Relaxed structures: GaN

In GaN, one Ga atom in 18 was replaced by Pt, Au or Bi. All runs used one cell of 36 atoms, in which the atoms and the lattice relaxed.

GaN (P63mc), relaxed in r2SCAN+D3(BJ):
{"group": "P6_3mc", "cell": {"a": 3.174, "c": 5.168}, "sites": [["Ga", "2b", "1/3", "2/3", 0.5], ["N", "2b", "1/3", "2/3", 0.8768]]}

Pt substituting for Ga in GaN (P63mc), 1 in 18, spin-polarized, relaxed in r2SCAN:
{"group": "R3m", "cell": {"a": 9.591, "c": 15.65}, "sites": [["Ga", "3a", 0, 0, 0.2222], ["Ga", "3a", 0, 0, 0.5546], ["Ga", "9b", 0.2209, 0.4417, 0.724], ["Ga", "9b", 0.2217, 0.4433, 0.3868], ["Ga", "9b", 0.2221, 0.4441, 0.0556], ["Ga", "18c", 0.0003, 0.3347, 0.8892], ["N", "3a", 0, 0, 0.0254], ["N", "3a", 0, 0, 0.3479], ["N", "3a", 0, 0, 0.6805], ["N", "9b", 0.2142, 0.4285, 0.5105], ["N", "9b", 0.2218, 0.4436, 0.849], ["N", "9b", 0.2221, 0.4442, 0.1809], ["N", "18c", 0.0001, 0.3326, 0.014], ["Pt", "3a", 0, 0, 0.891]]}

Pt substituting for Ga in GaN (P63mc), 1 in 18, spin-polarized, relaxed in PBEsol:
{"group": "R3m", "cell": {"a": 9.584, "c": 15.652}, "sites": [["Ga", "3a", 0, 0, 0.2222], ["Ga", "3a", 0, 0, 0.5546], ["Ga", "9b", 0.2209, 0.4418, 0.7239], ["Ga", "9b", 0.2218, 0.4436, 0.3869], ["Ga", "9b", 0.222, 0.4441, 0.0556], ["Ga", "18c", 0.0004, 0.3344, 0.8893], ["N", "3a", 0, 0, 0.0247], ["N", "3a", 0, 0, 0.3478], ["N", "3a", 0, 0, 0.6803], ["N", "9b", 0.215, 0.4301, 0.5106], ["N", "9b", 0.2219, 0.4437, 0.8489], ["N", "9b", 0.2221, 0.4441, 0.1809], ["N", "18c", 0, 0.3326, 0.014], ["Pt", "3a", 0, 0, 0.8913]]}

Pt substituting for Ga in GaN (P63mc), 1 in 18, spin-polarized, relaxed in r2SCAN+D3(BJ):
{"group": "R3m", "cell": {"a": 9.562, "c": 15.605}, "sites": [["Ga", "3a", 0, 0, 0.2222], ["Ga", "3a", 0, 0, 0.5546], ["Ga", "9b", 0.2208, 0.4416, 0.724], ["Ga", "9b", 0.2217, 0.4434, 0.3868], ["Ga", "9b", 0.2221, 0.4441, 0.0556], ["Ga", "18c", 0.0003, 0.3347, 0.8892], ["N", "3a", 0, 0, 0.0255], ["N", "3a", 0, 0, 0.3479], ["N", "3a", 0, 0, 0.6805], ["N", "9b", 0.2142, 0.4285, 0.5104], ["N", "9b", 0.2218, 0.4436, 0.849], ["N", "9b", 0.2221, 0.4442, 0.1809], ["N", "18c", 0.0001, 0.3326, 0.014], ["Pt", "3a", 0, 0, 0.8911]]}

Pt substituting for Ga in GaN (P63mc), 1 in 18, spin-polarized, relaxed in HSE06:
{"group": "R3m", "cell": {"a": 9.595, "c": 15.628}, "sites": [["Ga", "3a", 0, 0, 0.2221], ["Ga", "3a", 0, 0, 0.5546], ["Ga", "9b", 0.221, 0.4419, 0.7238], ["Ga", "9b", 0.2217, 0.4433, 0.3868], ["Ga", "9b", 0.2221, 0.4441, 0.0555], ["Ga", "18c", 0.0003, 0.3347, 0.8891], ["N", "3a", 0, 0, 0.0246], ["N", "3a", 0, 0, 0.348], ["N", "3a", 0, 0, 0.6807], ["N", "9b", 0.2148, 0.4297, 0.5109], ["N", "9b", 0.2218, 0.4436, 0.849], ["N", "9b", 0.2221, 0.4442, 0.181], ["N", "18c", 0.0001, 0.3327, 0.0141], ["Pt", "3a", 0, 0, 0.8904]]}

Au substituting for Ga in GaN (P63mc), 1 in 18, spin-polarized, relaxed in r2SCAN:
{"group": "R3m", "cell": {"a": 9.617, "c": 15.634}, "sites": [["Au", "3a", 0, 0, 0.8887], ["Ga", "3a", 0, 0, 0.2221], ["Ga", "3a", 0, 0, 0.5549], ["Ga", "9b", 0.2204, 0.4407, 0.7235], ["Ga", "9b", 0.2211, 0.4423, 0.3871], ["Ga", "9b", 0.2222, 0.4443, 0.0558], ["Ga", "18c", 0.0004, 0.3353, 0.8892], ["N", "3a", 0, 0, 0.0268], ["N", "3a", 0, 0, 0.348], ["N", "3a", 0, 0, 0.6816], ["N", "9b", 0.2097, 0.4193, 0.51], ["N", "9b", 0.2219, 0.4437, 0.8488], ["N", "9b", 0.2222, 0.4444, 0.1813], ["N", "18c", 0.0005, 0.3328, 0.014]]}

Au substituting for Ga in GaN (P63mc), 1 in 18, spin-polarized, relaxed in PBEsol:
{"group": "R3m", "cell": {"a": 9.604, "c": 15.651}, "sites": [["Au", "3a", 0, 0, 0.8902], ["Ga", "3a", 0, 0, 0.2221], ["Ga", "3a", 0, 0, 0.5547], ["Ga", "9b", 0.2206, 0.4412, 0.7238], ["Ga", "9b", 0.2214, 0.4428, 0.3869], ["Ga", "9b", 0.2221, 0.4443, 0.0557], ["Ga", "18c", 0.0004, 0.3347, 0.8893], ["N", "3a", 0, 0, 0.0271], ["N", "3a", 0, 0, 0.3478], ["N", "3a", 0, 0, 0.6809], ["N", "9b", 0.2109, 0.4218, 0.5099], ["N", "9b", 0.2218, 0.4436, 0.849], ["N", "9b", 0.2222, 0.4443, 0.181], ["N", "18c", 0.0003, 0.3326, 0.0139]]}

Au substituting for Ga in GaN (P63mc), 1 in 18, spin-polarized, relaxed in r2SCAN+D3(BJ):
{"group": "R3m", "cell": {"a": 9.588, "c": 15.587}, "sites": [["Au", "3a", 0, 0, 0.8887], ["Ga", "3a", 0, 0, 0.2221], ["Ga", "3a", 0, 0, 0.5549], ["Ga", "9b", 0.2204, 0.4407, 0.7235], ["Ga", "9b", 0.2212, 0.4423, 0.387], ["Ga", "9b", 0.2222, 0.4443, 0.0559], ["Ga", "18c", 0.0005, 0.3353, 0.8892], ["N", "3a", 0, 0, 0.0268], ["N", "3a", 0, 0, 0.348], ["N", "3a", 0, 0, 0.6815], ["N", "9b", 0.2097, 0.4193, 0.51], ["N", "9b", 0.2219, 0.4438, 0.8488], ["N", "9b", 0.2222, 0.4444, 0.1813], ["N", "18c", 0.0005, 0.3328, 0.014]]}

Bi substituting for Ga in GaN (P63mc), 1 in 18, relaxed in r2SCAN:
{"group": "R3m", "cell": {"a": 9.649, "c": 15.79}, "sites": [["Bi", "3a", 0, 0, 0.8922], ["Ga", "3a", 0, 0, 0.2206], ["Ga", "3a", 0, 0, 0.5539], ["Ga", "9b", 0.2199, 0.4399, 0.3842], ["Ga", "9b", 0.2201, 0.4402, 0.7281], ["Ga", "9b", 0.222, 0.444, 0.0546], ["Ga", "18c", 0.0044, 0.3356, 0.2221], ["N", "3a", 0, 0, 0.0412], ["N", "3a", 0, 0, 0.3472], ["N", "3a", 0, 0, 0.6805], ["N", "9b", 0.2079, 0.4159, 0.5056], ["N", "9b", 0.2199, 0.4397, 0.8518], ["N", "9b", 0.2222, 0.4443, 0.1803], ["N", "18c", 0.003, 0.3359, 0.6798]]}

Bi substituting for Ga in GaN (P63mc), 1 in 18, relaxed in PBEsol:
{"group": "R3m", "cell": {"a": 9.647, "c": 15.787}, "sites": [["Bi", "3a", 0, 0, 0.8922], ["Ga", "3a", 0, 0, 0.2206], ["Ga", "3a", 0, 0, 0.554], ["Ga", "9b", 0.22, 0.44, 0.3842], ["Ga", "9b", 0.22, 0.44, 0.7279], ["Ga", "9b", 0.2221, 0.4441, 0.0548], ["Ga", "18c", 0.0042, 0.3354, 0.2222], ["N", "3a", 0, 0, 0.0407], ["N", "3a", 0, 0, 0.3472], ["N", "3a", 0, 0, 0.6805], ["N", "9b", 0.2078, 0.4157, 0.5056], ["N", "9b", 0.22, 0.4399, 0.8517], ["N", "9b", 0.2222, 0.4443, 0.1803], ["N", "18c", 0.003, 0.3359, 0.6798]]}

Bi substituting for Ga in GaN (P63mc), 1 in 18, relaxed in r2SCAN+D3(BJ):
{"group": "R3m", "cell": {"a": 9.619, "c": 15.744}, "sites": [["Bi", "3a", 0, 0, 0.8925], ["Ga", "3a", 0, 0, 0.2205], ["Ga", "3a", 0, 0, 0.5538], ["Ga", "9b", 0.22, 0.44, 0.3841], ["Ga", "9b", 0.22, 0.4401, 0.7282], ["Ga", "9b", 0.222, 0.444, 0.0546], ["Ga", "18c", 0.0043, 0.3356, 0.2221], ["N", "3a", 0, 0, 0.0416], ["N", "3a", 0, 0, 0.3472], ["N", "3a", 0, 0, 0.6804], ["N", "9b", 0.208, 0.416, 0.5055], ["N", "9b", 0.2198, 0.4396, 0.8519], ["N", "9b", 0.2222, 0.4443, 0.1802], ["N", "18c", 0.0031, 0.3359, 0.6797]]}

Bi substituting for Ga in GaN (P63mc), 1 in 18, relaxed in HSE06:
{"group": "R3m", "cell": {"a": 9.649, "c": 15.775}, "sites": [["Bi", "3a", 0, 0, 0.8924], ["Ga", "3a", 0, 0, 0.2202], ["Ga", "3a", 0, 0, 0.5538], ["Ga", "9b", 0.22, 0.44, 0.3841], ["Ga", "9b", 0.2202, 0.4403, 0.7281], ["Ga", "9b", 0.222, 0.4441, 0.0544], ["Ga", "18c", 0.0043, 0.3357, 0.222], ["N", "3a", 0, 0, 0.0418], ["N", "3a", 0, 0, 0.3471], ["N", "3a", 0, 0, 0.6805], ["N", "9b", 0.2087, 0.4174, 0.5058], ["N", "9b", 0.2197, 0.4395, 0.852], ["N", "9b", 0.2222, 0.4444, 0.1803], ["N", "18c", 0.003, 0.3358, 0.6798]]}
